Relaxed structures: RhPtCu2

In RhPtCu2, one Pt atom in 8 was replaced by Ni or Ga. All runs used one cell of 32 atoms, in which the atoms and the lattice relaxed.

RhPtCu2 (P4/mmm), relaxed in HSE06:
{"group": "P4/mmm", "cell": {"a": 3.88, "c": 3.523}, "sites": [["Cu", "2f", 0, 0.5, 0], ["Pt", "1d", 0.5, 0.5, 0.5], ["Rh", "1b", 0, 0, 0.5]]}

RhPtCu2 (P4/mmm), relaxed in HSEsol:
{"group": "P4/mmm", "cell": {"a": 3.854, "c": 3.458}, "sites": [["Cu", "2f", 0, 0.5, 0], ["Pt", "1d", 0.5, 0.5, 0.5], ["Rh", "1b", 0, 0, 0.5]]}

Ni substituting for Pt in RhPtCu2 (P4/mmm), 1 in 8, spin-polarized, relaxed in r2SCAN:
{"group": "I4/mmm", "cell": {"a": 7.672, "c": 14.148}, "sites": [["Cu", "16n", 0, 0.2447, 0.3758], ["Cu", "16n", 0, 0.2514, 0.124], ["Ni", "2b", 0, 0, 0.5], ["Pt", "2a", 0, 0, 0], ["Pt", "4c", 0, 0.5, 0], ["Pt", "4d", 0, 0.5, 0.25], ["Pt", "4e", 0, 0, 0.2483], ["Rh", "8f", 0.25, 0.25, 0.25], ["Rh", "8h", 0.2443, 0.2443, 0.5]]}

Ni substituting for Pt in RhPtCu2 (P4/mmm), 1 in 8, spin-polarized, relaxed in PBEsol:
{"group": "I4/mmm", "cell": {"a": 7.59, "c": 14.216}, "sites": [["Cu", "16n", 0, 0.2449, 0.1241], ["Cu", "16n", 0, 0.2513, 0.3758], ["Ni", "2a", 0, 0, 0], ["Pt", "2b", 0, 0, 0.5], ["Pt", "4c", 0, 0.5, 0], ["Pt", "4d", 0, 0.5, 0.25], ["Pt", "4e", 0, 0, 0.2516], ["Rh", "8f", 0.25, 0.25, 0.25], ["Rh", "8h", 0.2449, 0.2449, 0]]}

Ga substituting for Pt in RhPtCu2 (P4/mmm), 1 in 8, relaxed in r2SCAN:
{"group": "I4/mmm", "cell": {"a": 7.629, "c": 14.389}, "sites": [["Cu", "16n", 0, 0.2479, 0.1264], ["Cu", "16n", 0, 0.2516, 0.3765], ["Ga", "2a", 0, 0, 0], ["Pt", "2b", 0, 0, 0.5], ["Pt", "4c", 0, 0.5, 0], ["Pt", "4d", 0, 0.5, 0.25], ["Pt", "4e", 0, 0, 0.2531], ["Rh", "8f", 0.25, 0.25, 0.25], ["Rh", "8h", 0.2408, 0.2408, 0]]}

Ga substituting for Pt in RhPtCu2 (P4/mmm), 1 in 8, relaxed in PBEsol:
{"group": "I4/mmm", "cell": {"a": 7.589, "c": 14.323}, "sites": [["Cu", "16n", 0, 0.2482, 0.3739], ["Cu", "16n", 0, 0.2515, 0.1239], ["Ga", "2b", 0, 0, 0.5], ["Pt", "2a", 0, 0, 0], ["Pt", "4c", 0, 0.5, 0], ["Pt", "4d", 0, 0.5, 0.25], ["Pt", "4e", 0, 0, 0.2476], ["Rh", "8f", 0.25, 0.25, 0.25], ["Rh", "8h", 0.2426, 0.2426, 0.5]]}

Ga substituting for Pt in RhPtCu2 (P4/mmm), 1 in 8, relaxed in HSE06:
{"group": "I4/mmm", "cell": {"a": 7.574, "c": 14.793}, "sites": [["Cu", "16n", 0, 0.2483, 0.3728], ["Cu", "16n", 0, 0.2519, 0.1229], ["Ga", "2b", 0, 0, 0.5], ["Pt", "2a", 0, 0, 0], ["Pt", "4c", 0, 0.5, 0], ["Pt", "4d", 0, 0.5, 0.25], ["Pt", "4e", 0, 0, 0.2458], ["Rh", "8f", 0.25, 0.25, 0.25], ["Rh", "8h", 0.2373, 0.2373, 0.5]]}

Ga substituting for Pt in RhPtCu2 (P4/mmm), 1 in 8, relaxed in HSEsol:
{"group": "I4/mmm", "cell": {"a": 7.517, "c": 14.532}, "sites": [["Cu", "16n", 0, 0.2479, 0.373], ["Cu", "16n", 0, 0.2521, 0.123], ["Ga", "2b", 0, 0, 0.5], ["Pt", "2a", 0, 0, 0], ["Pt", "4c", 0, 0.5, 0], ["Pt", "4d", 0, 0.5, 0.25], ["Pt", "4e", 0, 0, 0.2458], ["Rh", "8f", 0.25, 0.25, 0.25], ["Rh", "8h", 0.2384, 0.2384, 0.5]]}
